Relaxed structures: Ti2PtNiCu2Al2

In Ti2PtNiCu2Al2, every Ni atom was replaced by Rh, Pd or Ir. Each began in the structure of Ti2PtNiCu2Al2, and the atoms and the lattice relaxed within its symmetry.

Ti2PtNiCu2Al2 (P-4m2), relaxed in SG4 (VASP):
{"group": "P-4m2", "cell": {"a": 4.208, "c": 6.084}, "sites": [["Al", "2g", 0, 0.5, 0.7589], ["Cu", "1b", 0.5, 0.5, 0], ["Cu", "1d", 0, 0, 0.5], ["Ni", "1a", 0, 0, 0], ["Pt", "1c", 0.5, 0.5, 0.5], ["Ti", "2g", 0, 0.5, 0.2381]]}

Ti2PtNiCu2Al2 (P-4m2), relaxed in SCAN (VASP):
{"group": "P-4m2", "cell": {"a": 4.211, "c": 6.012}, "sites": [["Al", "2g", 0, 0.5, 0.7564], ["Cu", "1b", 0.5, 0.5, 0], ["Cu", "1d", 0, 0, 0.5], ["Ni", "1a", 0, 0, 0], ["Pt", "1c", 0.5, 0.5, 0.5], ["Ti", "2g", 0, 0.5, 0.2384]]}

Ti2PtRhCu2Al2 (P-4m2), relaxed in SG4 (VASP):
{"group": "P-4m2", "cell": {"a": 4.279, "c": 6.069}, "sites": [["Al", "2g", 0, 0.5, 0.7531], ["Cu", "1b", 0.5, 0.5, 0], ["Cu", "1d", 0, 0, 0.5], ["Pt", "1c", 0.5, 0.5, 0.5], ["Rh", "1a", 0, 0, 0], ["Ti", "2g", 0, 0.5, 0.246]]}

Ti2PtRhCu2Al2 (P-4m2), relaxed in SCAN (VASP):
{"group": "P-4m2", "cell": {"a": 4.271, "c": 6.034}, "sites": [["Al", "2g", 0, 0.5, 0.7514], ["Cu", "1b", 0.5, 0.5, 0], ["Cu", "1d", 0, 0, 0.5], ["Pt", "1c", 0.5, 0.5, 0.5], ["Rh", "1a", 0, 0, 0], ["Ti", "2g", 0, 0.5, 0.2459]]}

Ti2PtPdCu2Al2 (P-4m2), relaxed in PBEsol (our DFT code):
{"group": "P-4m2", "cell": {"a": 4.29, "c": 6.118}, "sites": [["Al", "2g", 0, 0.5, 0.7525], ["Cu", "1b", 0.5, 0.5, 0], ["Cu", "1d", 0, 0, 0.5], ["Pd", "1a", 0, 0, 0], ["Pt", "1c", 0.5, 0.5, 0.5], ["Ti", "2g", 0, 0.5, 0.2508]]}

Ti2PtPdCu2Al2 (P-4m2), relaxed in SG4 (VASP):
{"group": "P-4m2", "cell": {"a": 4.295, "c": 6.111}, "sites": [["Al", "2g", 0, 0.5, 0.7522], ["Cu", "1b", 0.5, 0.5, 0], ["Cu", "1d", 0, 0, 0.5], ["Pd", "1a", 0, 0, 0], ["Pt", "1c", 0.5, 0.5, 0.5], ["Ti", "2g", 0, 0.5, 0.2508]]}

Ti2PtPdCu2Al2 (P-4m2), relaxed in SCAN (VASP):
{"group": "P-4m2", "cell": {"a": 4.286, "c": 6.084}, "sites": [["Al", "2g", 0, 0.5, 0.752], ["Cu", "1b", 0.5, 0.5, 0], ["Cu", "1d", 0, 0, 0.5], ["Pd", "1a", 0, 0, 0], ["Pt", "1c", 0.5, 0.5, 0.5], ["Ti", "2g", 0, 0.5, 0.2527]]}

Ti2PtIrCu2Al2 (P-4m2), relaxed in SCAN (VASP):
{"group": "P-4m2", "cell": {"a": 4.278, "c": 6.02}, "sites": [["Al", "2g", 0, 0.5, 0.751], ["Cu", "1b", 0.5, 0.5, 0], ["Cu", "1d", 0, 0, 0.5], ["Ir", "1a", 0, 0, 0], ["Pt", "1c", 0.5, 0.5, 0.5], ["Ti", "2g", 0, 0.5, 0.2454]]}
